Orthorhombic Ba3SrSSe3 from first principles

Ba3SrSSe3 was modelled from Ba4SSe3 (Pmmm) by replacing 25% of the Ba by Sr in an ordered pattern.

Structure relaxed by r2SCAN in our DFT code. Also run on that structure: the hybrid HSE06 (our DFT code) and PBEsol+SOC (VASP). Relaxed separately: PBEsol (our DFT code).

Computing times, on virtual CPUs of a shared AMD EPYC server
Method | k-points | One run
r2SCAN (our DFT code) | 6×4×3 | 55 s on 1 CPU
PBEsol (our DFT code) | 6×4×3 | 34 s on 1 CPU
PBEsol+SOC (VASP) | 6×4×3 | not given
r2SCAN+D3(BJ)-ATM (our DFT code) | 6×4×3 | 34 s on 1 CPU
rMS-RPBEl (VASP) | 6×4×3 | not given
HSE06 (our DFT code) | 3×2×2 | 43 s on 1 CPU
One run is the wall time to compute the 8-atom cell from scratch, at fixed geometry with those k-points, plus any analysis of its bands, orbitals and charges, which differs between methods.

The formation energy's elemental references include the S8 molecule.

data_Ba3SrSSe3
_symmetry_space_group_name_H-M 'Pmmm'
_symmetry_Int_Tables_number 47
_cell_length_a 4.591
_cell_length_b 6.515
_cell_length_c 9.192
_cell_angle_alpha 90
_cell_angle_beta 90
_cell_angle_gamma 90
loop_
_atom_site_label
_atom_site_fract_x
_atom_site_fract_y
_atom_site_fract_z
S1 0 0.5 0.5
Se1 0 0.5 0
Se2 0.5 0 0.2406
Sr1 0 0 0
Ba1 0 0 0.5
Ba2 0.5 0.5 0.2537

Ba has 2 S at 3.22 to 3.26 and 4 Se at 3.26 to 3.31 Å; Sr has 6 Se at 3.19 to 3.26 Å.

At 0 K, r2SCAN finds no imaginary vibration at the zone centre. Its r2SCAN energy of mixing from Ba4SSe3 and Sr4SSe3 in the Pmmm structure is +11 meV/atom.

Property | Method and value
Band gap (eV) | r2SCAN gives 2.42, HSE06 gives 2.89, PBEsol gives 1.87, PBEsol+SOC gives 1.82
Formation energy (eV/atom) | r2SCAN gives −2.388, PBEsol gives −2.084
Volume per atom (Å³) | r2SCAN gives 34.37, PBEsol gives 32.93
Mean static permittivity | r2SCAN gives 12.5, PBEsol gives 13.9
Bulk modulus (GPa) | PBEsol gives 43
Harmonic-mean hole mass (m_e) | r2SCAN gives 0.55, PBEsol gives 0.48
Long-wavelength refractive index | r2SCAN gives 2.16, PBEsol gives 2.32

In r2SCAN the gap is nearly direct; the valence edge is mainly Se p and S p; the conduction edge is mainly Ba d.